Relaxed structures: NbB2

A uniaxial stress strained NbB2 along [1-100]. Positive strain is tensile. The atoms and the rest of the lattice relaxed, so that the only stress is the imposed one.

NbB2 (P6/mmm), relaxed in RPBE (ABINIT):
{"group": "P6/mmm", "cell": {"a": 3.122, "c": 3.343}, "sites": [["B", "2d", "1/3", "2/3", 0.5], ["Nb", "1a", 0, 0, 0]]}

NbB2 (P6/mmm), +0.5% uniaxial strain along [1-100], relaxed in r2SCAN (VASP):
{"group": "Cmmm", "cell": {"a": 3.101, "b": 5.399, "c": 3.316}, "sites": [["B", "4j", 0, 0.3333, 0.5], ["Nb", "2a", 0, 0, 0]]}

NbB2 (P6/mmm), +0.5% uniaxial strain along [1-100], relaxed in PBEsol (VASP):
{"group": "Cmmm", "cell": {"a": 3.094, "b": 5.387, "c": 3.283}, "sites": [["B", "4j", 0, 0.3333, 0.5], ["Nb", "2a", 0, 0, 0]]}

NbB2 (P6/mmm), +0.5% uniaxial strain along [1-100], relaxed in SCAN (VASP):
{"group": "Cmmm", "cell": {"a": 3.102, "b": 5.401, "c": 3.344}, "sites": [["B", "4j", 0, 0.3332, 0.5], ["Nb", "2a", 0, 0, 0]]}

NbB2 (P6/mmm), +0.5% uniaxial strain along [1-100], relaxed in PBE (CP2K):
{"group": "Cmmm", "cell": {"a": 3.107, "b": 5.409, "c": 3.32}, "sites": [["B", "4j", 0, 0.3333, 0.5], ["Nb", "2a", 0, 0, 0]]}

NbB2 (P6/mmm), +1% uniaxial strain along [1-100], relaxed in r2SCAN (VASP):
{"group": "Cmmm", "cell": {"a": 3.1, "b": 5.426, "c": 3.31}, "sites": [["B", "4j", 0, 0.3332, 0.5], ["Nb", "2a", 0, 0, 0]]}

NbB2 (P6/mmm), +1% uniaxial strain along [1-100], relaxed in PBEsol (VASP):
{"group": "Cmmm", "cell": {"a": 3.093, "b": 5.414, "c": 3.276}, "sites": [["B", "4j", 0, 0.3332, 0.5], ["Nb", "2a", 0, 0, 0]]}

NbB2 (P6/mmm), +1% uniaxial strain along [1-100], relaxed in SCAN (VASP):
{"group": "Cmmm", "cell": {"a": 3.101, "b": 5.428, "c": 3.337}, "sites": [["B", "4j", 0, 0.3331, 0.5], ["Nb", "2a", 0, 0, 0]]}

NbB2 (P6/mmm), +1% uniaxial strain along [1-100], relaxed in PBE (CP2K):
{"group": "Cmmm", "cell": {"a": 3.106, "b": 5.436, "c": 3.313}, "sites": [["B", "4j", 0, 0.3332, 0.5], ["Nb", "2a", 0, 0, 0]]}

NbB2 (P6/mmm), +1.5% uniaxial strain along [1-100], relaxed in r2SCAN (VASP):
{"group": "Cmmm", "cell": {"a": 3.099, "b": 5.452, "c": 3.303}, "sites": [["B", "4j", 0, 0.333, 0.5], ["Nb", "2a", 0, 0, 0]]}

NbB2 (P6/mmm), +1.5% uniaxial strain along [1-100], relaxed in PBEsol (VASP):
{"group": "Cmmm", "cell": {"a": 3.093, "b": 5.441, "c": 3.269}, "sites": [["B", "4j", 0, 0.3331, 0.5], ["Nb", "2a", 0, 0, 0]]}

NbB2 (P6/mmm), +1.5% uniaxial strain along [1-100], relaxed in RPBE (ABINIT):
{"group": "Cmmm", "cell": {"a": 3.119, "b": 5.489, "c": 3.324}, "sites": [["B", "4j", 0, 0.3331, 0.5], ["Nb", "2a", 0, 0, 0]]}

NbB2 (P6/mmm), +1.5% uniaxial strain along [1-100], relaxed in SCAN (VASP):
{"group": "Cmmm", "cell": {"a": 3.1, "b": 5.455, "c": 3.33}, "sites": [["B", "4j", 0, 0.3329, 0.5], ["Nb", "2a", 0, 0, 0]]}

NbB2 (P6/mmm), +1.5% uniaxial strain along [1-100], relaxed in PBE (CP2K):
{"group": "Cmmm", "cell": {"a": 3.105, "b": 5.463, "c": 3.307}, "sites": [["B", "4j", 0, 0.3331, 0.5], ["Nb", "2a", 0, 0, 0]]}

NbB2 (P6/mmm), +1.5% uniaxial strain along [1-100], other dimensions held, relaxed in r2SCAN (VASP):
{"group": "Cmmm", "cell": {"a": 3.101, "b": 5.452, "c": 3.323}, "sites": [["B", "4j", 0, 0.3331, 0.5], ["Nb", "2a", 0, 0, 0]]}

NbB2 (P6/mmm), +1.5% uniaxial strain along [1-100], other dimensions held, relaxed in PBEsol (VASP):
{"group": "Cmmm", "cell": {"a": 3.095, "b": 5.441, "c": 3.289}, "sites": [["B", "4j", 0, 0.3331, 0.5], ["Nb", "2a", 0, 0, 0]]}

NbB2 (P6/mmm), +1.5% uniaxial strain along [1-100], other dimensions held, relaxed in SCAN (VASP):
{"group": "Cmmm", "cell": {"a": 3.103, "b": 5.455, "c": 3.351}, "sites": [["B", "4j", 0, 0.333, 0.5], ["Nb", "2a", 0, 0, 0]]}

NbB2 (P6/mmm), +1.5% uniaxial strain along [1-100], other dimensions held, relaxed in PBE (CP2K):
{"group": "Cmmm", "cell": {"a": 3.108, "b": 5.463, "c": 3.326}, "sites": [["B", "4j", 0, 0.3331, 0.5], ["Nb", "2a", 0, 0, 0]]}
